Tetragonal Mg2PbGeAs4 from first principles

Mg2PbGeAs4 was derived from Cd2SnGeAs4 (I-4) by replacing Cd by Mg, then replacing Sn by Pb.

Method
The geometry is from HSE06 (our DFT code, 420 eV cutoff) under symmetry constraints. Single-point runs followed with mBJ+SOC (VASP). Values from r2SCAN (our DFT code) and the machine-learned potential MACE-MPA-0 follow a separate relaxation.

Computing times, on virtual CPUs of a shared AMD EPYC server
Method | k-points | One run
HSE06 (our DFT code) | 4×4×4 | 89 s on 2 CPUs
r2SCAN (our DFT code) | 6×6×6 | 89 s on 1 CPU
mBJ+SOC (VASP) | 6×6×6 | not given
mTASK (VASP) | 6×6×6 | not given
M06-2X (VASP) | 4×4×4 | not given
MACE-MPA-0 | n/a | under 1 s on 1 CPU
One run is the wall time to compute the 8-atom cell from scratch, at fixed geometry with those k-points, plus any analysis of its bands, orbitals and charges, which differs between methods. Semilocal runs correct the energies, forces and stresses of HSE06 (our DFT code) for a coarse k-mesh, and a single run's time leaves them out.

Properties
Property | HSE06 | r2SCAN | mBJ+SOC | MACE-MPA-0
Band gap (eV) | 0.94 | 0.67 | 0.87 | n/a
Formation energy (eV/atom) | −0.288 | −0.315 | n/a | −0.175
Volume per atom (Å³) | 26.87 | 26.88 | n/a | 28.01
Bulk modulus (GPa) | n/a | n/a | n/a | 47
Harmonic-mean electron mass (m_e) | n/a | 0.071 | 0.111 | n/a
Harmonic-mean hole mass (m_e) | n/a | 0.24 | 0.23 | n/a

In HSE06 the gap is direct. M06-2X typically makes a semiconductor's gap 2.3 eV too wide. The hybrid M06-2X in the program VASP disagrees on the band gap, giving 2.94 eV. Local-orbital WC in the program SIESTA disagrees on the band gap, giving 0.19 eV.

Stability
At 0 K, HSE06 finds no imaginary vibration at the zone centre.

Structure
data_Mg2PbGeAs4
_symmetry_space_group_name_H-M 'I-4'
_symmetry_Int_Tables_number 82
_cell_length_a 6.051
_cell_length_b 6.051
_cell_length_c 11.741
_cell_angle_alpha 90
_cell_angle_beta 90
_cell_angle_gamma 90
loop_
_atom_site_label
_atom_site_fract_x
_atom_site_fract_y
_atom_site_fract_z
Ge1 0 0.5 0.25
As1 0.2423 0.2707 0.3666
Mg1 0 0 0
Mg2 0.5 0 0.25
Pb1 0 0 0.5

Mg has 4 As at 2.61 to 2.64 Å; Ge has 4 As at 2.44 Å.